Relaxed structures: Al3In

The amount of Sn in strained Al3In was varied, by putting it in place of one In atom in cells of 36 and 16 atoms. In each cell the atoms and the lattice normal to the strained plane relaxed.

Sn substituting for In in Al3In (R-3m), under -1.5% of biaxial strain in the (111) plane, 11.1% Sn, relaxed in PBE (doubtful: differences from other cells or methods may come from unequal k-meshes, smearings or other settings):
{"group": "R-3", "cell": {"a": 10.259, "c": 22.807}, "sites": [["Al", "9e", 0, 0.5, 0], ["Al", "18f", 0.0001, 0.8334, 0.2224], ["Al", "18f", 0.0002, 0.8333, 0.8881], ["Al", "18f", 0.0002, 0.1673, 0.4446], ["Al", "18f", 0.0012, 0.5005, 0.3336], ["In", "6c", 0, 0, 0.3335], ["In", "18f", 0.0001, 0.6674, 0.1109], ["Sn", "3a", 0, 0, 0]]}

Sn substituting for In in Al3In (R-3m), under -1.5% of biaxial strain in the (111) plane, 25% Sn, relaxed in PBE (doubtful: differences from other cells or methods may come from unequal k-meshes, smearings or other settings):
{"group": "R-3m", "cell": {"a": 11.846, "c": 7.592}, "sites": [["Al", "18f", 0, 0.2504, 0], ["Al", "18h", 0.0835, 0.1671, 0.6668], ["In", "9e", 0, 0.5, 0], ["Sn", "3a", 0, 0, 0]]}
